CaCoNbO5 (C2/c)

The starting structure is that of CaAlTaO5 (C2/c), with Al replaced by Co, and Ta replaced by Nb.

Method
VASP relaxed the atoms and the lattice in PBE+U, with PBE PAW potentials (O, Ca_pv, Co, Nb_pv), a 520 eV cutoff, Gaussian smearing of 0.05 eV, U = 3.32 eV on Co d and 5×5×3 k-points along the computed cell's own vectors. r2SCAN was run once at that geometry, with no U, from the same starting spins. The spins are collinear and spin–orbit coupling is left out, so no moment has an orbital part. An atom's moment is the part within a sphere round it, so the atoms' moments needn't add up to the cell's. In a test, such moments on V to Ni lay typically 0.2 to 0.4 μB from measured ordered moments. In a test, a search of spin orders like the one below ended with antiparallel spins for three in four known antiferromagnets, and with parallel ones for seven in eight ferromagnets.

Computing times, on virtual CPUs of a shared Intel Xeon server
Method | k-points | Work | Runs | Total CPU time
PBE+U (VASP) | 5×5×3 | 1 cell of 16 atoms, relaxed | 16 | 4.5 h
r2SCAN (VASP) | 5×5×3 | 1 cell of 16 atoms, fixed geometry | 1 | 41 min
A total includes any relaxation, mostly from another method's geometry, and further runs for band edges, spin states, other properties or references, whose cells and meshes can differ.

A machine-learned potential finds that the relaxed structure, once disturbed, distorts and gains about 10 meV per atom or more. The PBE+U formation energy is against the pure elements, each relaxed by the same method but with no U on Co. It includes the fitted corrections of Wang et al. (2021) that the Materials Project uses: −0.687 eV for each O and −1.638 eV for each Co. In a test on known compounds, such values lay typically 0.05 eV per atom from measured enthalpies, and over 0.18 in one case of ten. It doesn't show whether the crystal is stable against other compounds.

Structure
The crystal is monoclinic (C2/c). Its 16-atom cell in JSON:
{"lattice_angstrom": [[3.3541, -4.6225, 0.0091], [3.3541, 4.6225, 0.0091], [-3.011, 0.0, 6.9072]], "species": ["O", "O", "O", "O", "O", "O", "O", "O", "O", "O", "Ca", "Ca", "Co", "Co", "Nb", "Nb"], "fractional": [[0.0725, 0.9275, 0.25], [0.9275, 0.0725, 0.75], [0.1031, 0.7001, 0.8956], [0.2999, 0.8969, 0.6044], [0.8969, 0.2999, 0.1044], [0.7001, 0.1031, 0.3956], [0.3624, 0.2698, 0.0815], [0.7302, 0.6376, 0.4185], [0.6376, 0.7302, 0.9185], [0.2698, 0.3624, 0.5815], [0.3286, 0.6714, 0.25], [0.6714, 0.3286, 0.75], [0.6785, 0.3215, 0.25], [0.3215, 0.6785, 0.75], [0.0, 0.0, 0.5], [0.0, 0.0, 0.0]]}

Spin moments in μB, in the same order of atoms:
PBE+U: −0.02 0.02 −0.14 −0.14 0.14 0.14 0.17 0.17 −0.17 −0.17 0.00 0.00 3.00 −3.00 0.00 0.00
r2SCAN: −0.02 0.02 −0.16 −0.16 0.16 0.16 0.19 0.19 −0.19 −0.19 0.00 0.00 2.95 −2.95 0.00 0.00

Results
Property | Method and value
Net spin moment of the 16-atom cell | PBE+U gives 0.00 μB, r2SCAN gives 0.00 μB
Formation energy | PBE+U gives −2.616 eV/atom
Volume | PBE+U gives 13.40 Å³ per atom

In PBE+U the state given has antiparallel spins that cancel, and a gap at the computed k-points. Its spins started with sizes of 4 μB on Co. The crystal was first relaxed from a start with parallel spins, and one other pattern of signs was then tried at that geometry. That lay 19 meV per atom of Co below the first state, so it was relaxed in its turn and is the one given. The first had parallel spins, with a net moment of 8.00 μB for this cell. An order that wasn't tried may lie lower. The same was done from low starting moments on Co, which ended 50 meV per atom higher, with up to 1.9 μB on Co. The relaxation kept the symmetry of the atoms and their starting spins. Any distortions of under 0.02 Å were then averaged out.